Relaxed structures: Ti5In2Bi

Films of Ti5In2Bi with (100) faces were cut to different thicknesses. Each has the bulk's composition, and bare surfaces. Indices refer to the conventional cell of the ordered crystal (I4/mmm). On the tetragonal axes of the simpler crystal in which Ti and Bi aren't told apart, (100) is of the type {110}. The in-plane lattice was held at the bulk's, and all atoms relaxed.

Ti5In2Bi (I4/mmm), relaxed in r2SCAN+rVV10:
{"group": "I4/mmm", "cell": {"a": 4.195, "c": 16.877}, "sites": [["Bi", "2b", 0, 0, 0.5], ["In", "4e", 0, 0, 0.2488], ["Ti", "2a", 0, 0, 0], ["Ti", "8g", 0, 0.5, 0.1231]]}

The (100) surface of Ti5In2Bi (I4/mmm), 4.2 Å film, relaxed in r2SCAN:
16
Lattice="16.9413 0.0001 0 0 4.2096 0 0 0 15.0888" pbc="T T F"
Bi 0 2.105 5.993
Ti 2.082 0 6.43
Ti 14.859 0 6.43
In 4.346 2.105 6.384
In 12.595 2.105 6.384
Ti 6.467 0 6.838
Ti 10.474 0 6.838
Ti 8.471 2.105 6.917
Ti 0 0 8.172
Ti 2.004 2.105 8.25
Ti 14.938 2.105 8.25
In 4.124 0 8.705
In 12.817 0 8.705
Ti 6.389 2.105 8.659
Ti 10.553 2.105 8.659
Bi 8.471 0 9.096

The (100) surface of Ti5In2Bi (I4/mmm), 4.2 Å film, relaxed in PBEsol:
16
Lattice="16.746 0.0001 0 0 4.1769 0 0 0 15.0888" pbc="T T F"
Bi 0 2.088 5.98
Ti 2.063 0 6.424
Ti 14.683 0 6.424
In 4.307 2.088 6.393
In 12.439 2.089 6.393
Ti 6.412 0 6.857
Ti 10.334 0 6.857
Ti 8.373 2.089 6.952
Ti 0 0 8.137
Ti 1.961 2.088 8.232
Ti 14.785 2.089 8.232
In 4.066 0 8.695
In 12.68 0 8.695
Ti 6.31 2.089 8.665
Ti 10.436 2.089 8.665
Bi 8.373 0 9.109

The (100) surface of Ti5In2Bi (I4/mmm), 4.2 Å film, relaxed in r2SCAN+rVV10:
16
Lattice="16.8799 0.0001 0 0 4.195 0 0 0 15.0888" pbc="T T F"
Bi 0 2.097 6.006
Ti 2.078 0 6.432
Ti 14.802 0 6.432
In 4.33 2.098 6.386
In 12.55 2.098 6.386
Ti 6.44 0 6.829
Ti 10.44 0 6.829
Ti 8.44 2.098 6.909
Ti 0 0 8.18
Ti 2 2.098 8.26
Ti 14.88 2.098 8.26
In 4.11 0 8.703
In 12.769 0 8.703
Ti 6.362 2.098 8.657
Ti 10.518 2.098 8.657
Bi 8.44 0 9.083

The (100) surface of Ti5In2Bi (I4/mmm), 6.3 Å film, relaxed in r2SCAN:
24
Lattice="16.9413 0.0001 0 0 4.2096 0 0 0 17.1773" pbc="T T F"
In 4.317 2.105 6.317
In 12.624 2.105 6.317
Bi 0 2.105 6.403
Ti 6.434 0 6.564
Ti 10.507 0 6.564
Ti 8.471 2.105 6.572
Ti 2.102 0 6.73
Ti 14.84 0 6.73
Ti 0 0 8.589
In 4.309 0 8.589
Bi 8.471 0 8.589
In 12.633 0 8.589
Ti 2.115 2.105 8.589
Ti 6.432 2.105 8.589
Ti 10.509 2.105 8.589
Ti 14.826 2.105 8.589
Ti 2.102 0 10.447
Ti 14.84 0 10.447
Ti 6.434 0 10.613
Ti 10.507 0 10.613
Ti 8.471 2.105 10.606
Bi 0 2.105 10.775
In 4.317 2.105 10.86
In 12.624 2.105 10.86

The (100) surface of Ti5In2Bi (I4/mmm), 6.3 Å film, relaxed in PBEsol:
24
Lattice="16.746 0.0001 0 0 4.1769 0 0 0 17.1773" pbc="T T F"
In 4.254 2.088 6.346
In 12.492 2.089 6.346
Bi 0 2.088 6.404
Ti 6.367 0 6.597
Ti 10.379 0 6.597
Ti 8.373 2.089 6.596
Ti 2.059 0 6.753
Ti 14.687 0 6.753
Ti 0 0 8.589
In 4.246 0 8.589
Bi 8.373 0 8.589
In 12.5 0 8.589
Ti 2.062 2.088 8.589
Ti 6.356 2.089 8.589
Ti 10.39 2.089 8.589
Ti 14.684 2.089 8.589
Ti 2.059 0 10.424
Ti 14.687 0 10.424
Ti 6.367 0 10.58
Ti 10.379 0 10.58
Ti 8.373 2.089 10.581
Bi 0 2.088 10.773
In 4.254 2.088 10.832
In 12.492 2.089 10.832

The (100) surface of Ti5In2Bi (I4/mmm), 6.3 Å film, relaxed in r2SCAN+rVV10:
24
Lattice="16.8799 0.0001 0 0 4.195 0 0 0 17.1773" pbc="T T F"
In 4.3 2.098 6.324
In 12.58 2.098 6.324
Bi 0 2.097 6.41
Ti 6.41 0 6.56
Ti 10.47 0 6.56
Ti 8.44 2.098 6.572
Ti 2.096 0 6.724
Ti 14.784 0 6.724
Ti 0 0 8.589
In 4.293 0 8.589
Bi 8.44 0 8.589
In 12.587 0 8.589
Ti 2.113 2.098 8.589
Ti 6.406 2.098 8.589
Ti 10.474 2.098 8.589
Ti 14.767 2.098 8.589
Ti 2.096 0 10.454
Ti 14.784 0 10.454
Ti 6.41 0 10.617
Ti 10.47 0 10.617
Ti 8.44 2.098 10.605
Bi 0 2.097 10.767
In 4.3 2.098 10.853
In 12.58 2.098 10.853

The (100) surface of Ti5In2Bi (I4/mmm), 8.4 Å film, relaxed in r2SCAN:
32
Lattice="16.9413 0.0001 0 0 4.2096 0 0 0 19.2657" pbc="T T F"
Bi 0 2.105 6.227
In 4.402 2.105 6.29
In 12.539 2.105 6.29
Ti 2.123 0 6.579
Ti 14.819 0 6.579
Ti 6.5 0 6.704
Ti 10.441 0 6.704
Ti 8.471 2.105 6.785
Ti 0 0 8.377
Ti 2.148 2.105 8.437
Ti 14.794 2.105 8.437
In 4.27 0 8.552
In 12.672 0 8.552
Ti 6.414 2.105 8.723
Ti 10.528 2.105 8.723
Bi 8.471 0 8.828
Bi 0 2.105 10.437
Ti 2.057 0 10.543
Ti 14.884 0 10.543
In 4.201 2.105 10.714
In 12.74 2.105 10.714
Ti 6.323 0 10.829
Ti 10.618 0 10.829
Ti 8.471 2.105 10.888
Ti 0 0 12.481
Ti 1.97 2.105 12.562
Ti 14.971 2.105 12.562
Ti 6.348 2.105 12.687
Ti 10.594 2.105 12.687
In 4.069 0 12.976
Bi 8.471 0 13.039
In 12.873 0 12.976

The (100) surface of Ti5In2Bi (I4/mmm), 8.4 Å film, relaxed in PBEsol:
32
Lattice="16.746 0.0001 0 0 4.1769 0 0 0 19.2657" pbc="T T F"
Bi 0 2.088 6.264
In 4.349 2.088 6.318
In 12.397 2.089 6.318
Ti 2.098 0 6.617
Ti 14.649 0 6.617
Ti 6.438 0 6.725
Ti 10.308 0 6.725
Ti 8.373 2.089 6.809
Ti 0 0 8.4
Ti 2.115 2.088 8.457
Ti 14.631 2.089 8.457
In 4.221 0 8.562
In 12.525 0 8.562
Ti 6.342 2.089 8.729
Ti 10.404 2.089 8.729
Bi 8.373 0 8.824
Bi 0 2.088 10.441
Ti 2.031 0 10.536
Ti 14.715 0 10.536
In 4.152 2.088 10.704
In 12.594 2.089 10.704
Ti 6.258 0 10.809
Ti 10.488 0 10.809
Ti 8.373 2.089 10.865
Ti 0 0 12.457
Ti 1.935 2.088 12.541
Ti 14.811 2.089 12.541
Ti 6.276 2.089 12.649
Ti 10.471 2.089 12.649
In 4.024 0 12.947
In 12.722 0 12.947
Bi 8.373 0 13.002

The (100) surface of Ti5In2Bi (I4/mmm), 8.4 Å film, relaxed in r2SCAN+rVV10:
32
Lattice="16.8799 0.0001 0 0 4.195 0 0 0 19.2657" pbc="T T F"
Bi 0 2.097 6.242
In 4.382 2.098 6.299
In 12.498 2.098 6.299
Ti 2.118 0 6.581
Ti 14.762 0 6.581
Ti 6.474 0 6.698
Ti 10.406 0 6.698
Ti 8.44 2.098 6.782
Ti 0 0 8.387
Ti 2.142 2.098 8.445
Ti 14.738 2.098 8.445
In 4.254 0 8.556
In 12.626 0 8.556
Ti 6.386 2.098 8.72
Ti 10.494 2.098 8.72
Bi 8.44 0 8.823
Bi 0 2.097 10.442
Ti 2.054 0 10.546
Ti 14.826 0 10.546
In 4.186 2.098 10.71
In 12.694 2.098 10.71
Ti 6.298 0 10.821
Ti 10.582 0 10.821
Ti 8.44 2.098 10.879
Ti 0 0 12.484
Ti 1.966 2.098 12.567
Ti 14.914 2.098 12.567
Ti 6.322 2.098 12.685
Ti 10.558 2.098 12.685
In 4.058 0 12.967
Bi 8.44 0 13.024
In 12.822 0 12.967

The (100) surface of Ti5In2Bi (I4/mmm), 10.4 Å film, relaxed in r2SCAN:
40
Lattice="16.9413 0.0001 0 0 4.2096 0 0 0 21.3542" pbc="T T F"
In 4.299 2.105 6.271
In 12.643 2.105 6.271
Bi 0 2.105 6.383
Ti 6.418 0 6.576
Ti 10.524 0 6.576
Ti 8.471 2.105 6.606
Ti 2.075 0 6.676
Ti 14.866 0 6.676
In 4.255 0 8.532
In 12.687 0 8.532
Ti 0 0 8.572
Bi 8.471 0 8.628
Ti 2.105 2.105 8.58
Ti 6.415 2.105 8.564
Ti 10.526 2.105 8.564
Ti 14.836 2.105 8.58
Ti 2.12 0 10.677
Ti 6.386 0 10.677
Ti 10.555 0 10.677
Ti 14.821 0 10.677
Bi 0 2.105 10.677
In 4.283 2.105 10.677
Ti 8.471 2.105 10.677
In 12.658 2.105 10.677
Bi 8.471 0 12.726
Ti 0 0 12.782
In 4.255 0 12.822
In 12.687 0 12.822
Ti 2.105 2.105 12.774
Ti 6.415 2.105 12.79
Ti 10.526 2.105 12.79
Ti 14.836 2.105 12.774
Ti 2.075 0 14.678
Ti 14.866 0 14.678
Ti 8.471 2.105 14.748
Ti 6.418 0 14.778
Ti 10.524 0 14.778
Bi 0 2.105 14.971
In 4.299 2.105 15.083
In 12.643 2.105 15.083

The (100) surface of Ti5In2Bi (I4/mmm), 10.4 Å film, relaxed in PBEsol:
40
Lattice="16.746 0.0001 0 0 4.1769 0 0 0 21.3542" pbc="T T F"
In 4.247 2.088 6.314
In 12.499 2.089 6.314
Bi 0 2.088 6.397
Ti 6.357 0 6.622
Ti 10.389 0 6.622
Ti 2.043 0 6.697
Ti 14.703 0 6.697
Ti 8.373 2.089 6.657
Ti 0 0 8.57
In 4.193 0 8.552
In 12.554 0 8.552
Ti 2.057 2.088 8.591
Ti 6.339 2.089 8.592
Ti 10.407 2.089 8.592
Ti 14.689 2.089 8.591
Bi 8.373 0 8.655
Ti 2.072 0 10.677
Ti 6.301 0 10.677
Ti 10.445 0 10.677
Ti 14.674 0 10.677
Bi 0 2.088 10.677
In 4.216 2.088 10.677
Ti 8.373 2.089 10.677
In 12.53 2.089 10.677
Bi 8.373 0 12.699
Ti 0 0 12.784
In 4.193 0 12.802
In 12.554 0 12.802
Ti 2.057 2.088 12.764
Ti 6.339 2.089 12.763
Ti 10.407 2.089 12.763
Ti 14.689 2.089 12.764
Ti 2.043 0 14.657
Ti 6.357 0 14.732
Ti 10.389 0 14.732
Ti 14.703 0 14.657
Ti 8.373 2.089 14.697
Bi 0 2.088 14.957
In 4.247 2.088 15.04
In 12.499 2.089 15.04

The (100) surface of Ti5In2Bi (I4/mmm), 10.4 Å film, relaxed in r2SCAN+rVV10:
40
Lattice="16.8799 0.0001 0 0 4.195 0 0 0 21.3542" pbc="T T F"
In 4.281 2.098 6.286
In 12.599 2.098 6.286
Bi 0 2.097 6.394
Ti 6.394 0 6.578
Ti 10.486 0 6.578
Ti 8.44 2.098 6.612
Ti 2.07 0 6.675
Ti 14.81 0 6.675
In 4.239 0 8.54
In 12.641 0 8.54
Ti 0 0 8.578
Bi 8.44 0 8.633
Ti 2.101 2.098 8.585
Ti 6.389 2.098 8.57
Ti 10.491 2.098 8.57
Ti 14.779 2.098 8.585
Ti 2.112 0 10.677
Ti 6.361 0 10.677
Ti 10.519 0 10.677
Ti 14.768 0 10.677
Bi 0 2.097 10.677
In 4.267 2.098 10.677
Ti 8.44 2.098 10.677
In 12.613 2.098 10.677
Bi 8.44 0 12.722
Ti 0 0 12.776
In 4.239 0 12.815
In 12.641 0 12.815
Ti 2.101 2.098 12.769
Ti 6.389 2.098 12.784
Ti 10.491 2.098 12.784
Ti 14.779 2.098 12.769
Ti 2.07 0 14.679
Ti 14.81 0 14.679
Ti 8.44 2.098 14.743
Ti 6.394 0 14.776
Ti 10.486 0 14.776
Bi 0 2.097 14.96
In 4.281 2.098 15.068
In 12.599 2.098 15.068
